Relaxed structures: AuCoS2

In AuCoS2, every S atom was replaced by O, Se or Te. Each began in the structure of AuCoS2, and the atoms and the lattice relaxed within its symmetry.

AuCoS2 (P63/mmc), relaxed in BLYP+U (VASP):
{"group": "P6_3/mmc", "cell": {"a": 3.488, "c": 14.116}, "sites": [["Au", "2c", "1/3", "2/3", 0.25], ["Co", "2a", 0, 0, 0], ["S", "4f", "1/3", "2/3", 0.0825]]}

AuCoO2 (P63/mmc), relaxed in BLYP+U (VASP):
{"group": "P6_3/mmc", "cell": {"a": 2.973, "c": 12.385}, "sites": [["Au", "2c", "1/3", "2/3", 0.25], ["Co", "2a", 0, 0, 0], ["O", "4f", "1/3", "2/3", 0.0776]]}

AuCoSe2 (P63/mmc), relaxed in PBEsol (our DFT code):
{"group": "P6_3/mmc", "cell": {"a": 3.48, "c": 14.49}, "sites": [["Au", "2c", "1/3", "2/3", 0.25], ["Co", "2a", 0, 0, 0], ["Se", "4f", "1/3", "2/3", 0.0824]]}

AuCoSe2 (P63/mmc), relaxed in BLYP+U (VASP):
{"group": "P6_3/mmc", "cell": {"a": 3.691, "c": 14.904}, "sites": [["Au", "2c", "1/3", "2/3", 0.25], ["Co", "2a", 0, 0, 0], ["Se", "4f", "1/3", "2/3", 0.0827]]}

AuCoSe2 (P63/mmc), relaxed in HSE06 (our DFT code):
{"group": "P6_3/mmc", "cell": {"a": 3.547, "c": 14.523}, "sites": [["Au", "2c", "1/3", "2/3", 0.25], ["Co", "2a", 0, 0, 0], ["Se", "4f", "1/3", "2/3", 0.0826]]}

AuCoTe2 (P63/mmc), unstable to distortion according to a learned potential, relaxed in PBEsol (our DFT code):
{"group": "P6_3/mmc", "cell": {"a": 3.723, "c": 15.555}, "sites": [["Au", "2c", "1/3", "2/3", 0.25], ["Co", "2a", 0, 0, 0], ["Te", "4f", "1/3", "2/3", 0.0835]]}

AuCoTe2 (P63/mmc), unstable to distortion according to a learned potential, relaxed in BLYP+U (VASP):
{"group": "P6_3/mmc", "cell": {"a": 3.984, "c": 15.957}, "sites": [["Au", "2c", "1/3", "2/3", 0.25], ["Co", "2a", 0, 0, 0], ["Te", "4f", "1/3", "2/3", 0.0834]]}

AuCoTe2 (P63/mmc), unstable to distortion according to a learned potential, relaxed in HSE06 (our DFT code):
{"group": "P6_3/mmc", "cell": {"a": 3.826, "c": 15.51}, "sites": [["Au", "2c", "1/3", "2/3", 0.25], ["Co", "2a", 0, 0, 0], ["Te", "4f", "1/3", "2/3", 0.0827]]}

AuCoSe2 (P63/mmc), held on the lattice of AuCoS2, relaxed in r2SCAN (our DFT code):
{"group": "P6_3/mmc", "cell": {"a": 3.356, "c": 13.816}, "sites": [["Au", "2c", "1/3", "2/3", 0.25], ["Co", "2a", 0, 0, 0], ["Se", "4f", "1/3", "2/3", 0.0833]]}

AuCoSe2 (P63/mmc), held on the lattice of AuCoS2, relaxed in PBEsol (our DFT code):
{"group": "P6_3/mmc", "cell": {"a": 3.312, "c": 13.694}, "sites": [["Au", "2c", "1/3", "2/3", 0.25], ["Co", "2a", 0, 0, 0], ["Se", "4f", "1/3", "2/3", 0.0831]]}

AuCoSe2 (P63/mmc), held on the lattice of AuCoS2, relaxed in BLYP+U (VASP):
{"group": "P6_3/mmc", "cell": {"a": 3.489, "c": 14.117}, "sites": [["Au", "2c", "1/3", "2/3", 0.25], ["Co", "2a", 0, 0, 0], ["Se", "4f", "1/3", "2/3", 0.0828]]}

AuCoSe2 (P63/mmc), held on the lattice of AuCoS2, relaxed in HSE06 (our DFT code):
{"group": "P6_3/mmc", "cell": {"a": 3.364, "c": 13.797}, "sites": [["Au", "2c", "1/3", "2/3", 0.25], ["Co", "2a", 0, 0, 0], ["Se", "4f", "1/3", "2/3", 0.083]]}
